Crystal record: Sr2Fe3O5 (Cmmm)

Sr2Fe3O5 was derived from Sr2Cu3O5 (Cmmm) by replacing Cu by Fe.

How was it computed?
Structure relaxed by r2SCAN in the program VASP. Relaxed separately: PBEsol (VASP) and the machine-learned potential PET-OMat-S.

Computing times, on virtual CPUs of a shared Intel Xeon server
Method | k-points | One run
r2SCAN (VASP) | 9×8×8 | 12 min on 16 CPUs
PBEsol (VASP) | 9×8×8 | 5.7 min on 8 CPUs
PET-OMat-S | n/a | under 1 s on 1 CPU
One run is the wall time to compute the 10-atom cell from scratch, at fixed geometry with those k-points, plus any analysis of its bands, orbitals and charges, which differs between methods.

r2SCAN tends to overstate a metal's moments. r2SCAN often misses the gap of magnetic compounds like this one. The spins were started parallel, and another order may lie lower.

Where are the atoms?
The crystal is orthorhombic (Cmmm). Its primitive cell in extended XYZ format, in Å:
10
Lattice="0 0 -3.5095 -3.9771 0 0 -1.9886 9.8486 0" pbc="T T T"
O 0 0 -1.755
O -3.977 3.939 -1.755
O -1.989 5.909 -1.755
O -3.977 7.902 -1.755
O -1.989 1.947 -1.755
Fe -1.989 0 -1.755
Fe -3.977 5.924 -1.755
Fe -1.989 3.925 -1.755
Sr -3.977 1.988 0
Sr -1.989 7.861 0

What does the calculation predict?
Formation energy (eV/atom): r2SCAN gives −2.033, PBEsol gives −1.786
Spin moment per atom (μB): r2SCAN gives 1.12, PBEsol gives 0.90
Volume per atom (Å³): r2SCAN gives 13.75, PBEsol gives 12.85, PET-OMat-S gives 14.48
Bulk modulus (GPa): PET-OMat-S gives 89

It has no band gap in r2SCAN, and the states at the Fermi level are mainly Fe d. PBEsol+DMFT in the program w2dynamics has no result, as its Monte Carlo chains stayed in different states.

What is known of its stability?
At 0 K, PET-OMat-S finds it unstable, with imaginary vibration at the zone centre (down to 55i cm⁻¹).